Relaxed structures: BP

Biaxial strain was applied to BP in the (0001) plane. Positive strain is tensile. The atoms and the rest of the lattice relaxed, so that the only stress is the imposed one.

BP (P63mc), relaxed in PBEsol (Quantum ESPRESSO):
{"group": "P6_3mc", "cell": {"a": 3.18, "c": 5.275}, "sites": [["B", "2b", "1/3", "2/3", 0.0005], ["P", "2b", "1/3", "2/3", 0.3745]]}

BP (P63mc), relaxed in r2SCAN+D3(BJ) (VASP):
{"group": "P6_3mc", "cell": {"a": 3.174, "c": 5.269}, "sites": [["B", "2b", "1/3", "2/3", 0.0005], ["P", "2b", "1/3", "2/3", 0.3745]]}

BP (P63mc), relaxed in PBE+D3 (SIESTA):
{"group": "P6_3mc", "cell": {"a": 3.208, "c": 5.319}, "sites": [["B", "2b", "1/3", "2/3", 0.0005], ["P", "2b", "1/3", "2/3", 0.3745]]}

BP (P63mc), -1% biaxial strain in the (0001) plane, relaxed in PBEsol (Quantum ESPRESSO):
{"group": "P6_3mc", "cell": {"a": 3.148, "c": 5.282}, "sites": [["B", "2b", "1/3", "2/3", 0.001], ["P", "2b", "1/3", "2/3", 0.374]]}

BP (P63mc), +1% biaxial strain in the (0001) plane, relaxed in PBEsol (Quantum ESPRESSO):
{"group": "P6_3mc", "cell": {"a": 3.211, "c": 5.269}, "sites": [["B", "2b", "1/3", "2/3", 0], ["P", "2b", "1/3", "2/3", 0.375]]}

BP (P63mc), +2% biaxial strain in the (0001) plane, relaxed in PBEsol (Quantum ESPRESSO):
{"group": "P6_3mc", "cell": {"a": 3.243, "c": 5.263}, "sites": [["B", "2b", "1/3", "2/3", 0.9995], ["P", "2b", "1/3", "2/3", 0.3755]]}

BP (P63mc), +2% biaxial strain in the (0001) plane, relaxed in r2SCAN+D3(BJ) (VASP):
{"group": "P6_3mc", "cell": {"a": 3.238, "c": 5.261}, "sites": [["B", "2b", "1/3", "2/3", 0.9997], ["P", "2b", "1/3", "2/3", 0.3753]]}

BP (P63mc), +2% biaxial strain in the (0001) plane, relaxed in PBE+D3 (SIESTA):
{"group": "P6_3mc", "cell": {"a": 3.272, "c": 5.309}, "sites": [["B", "2b", "1/3", "2/3", 0.9995], ["P", "2b", "1/3", "2/3", 0.3755]]}

BP (P63mc), +2% biaxial strain in the (0001) plane, other dimensions held, relaxed in PBEsol (Quantum ESPRESSO):
{"group": "P6_3mc", "cell": {"a": 3.243, "c": 5.275}, "sites": [["B", "2b", "1/3", "2/3", 0.9996], ["P", "2b", "1/3", "2/3", 0.3754]]}
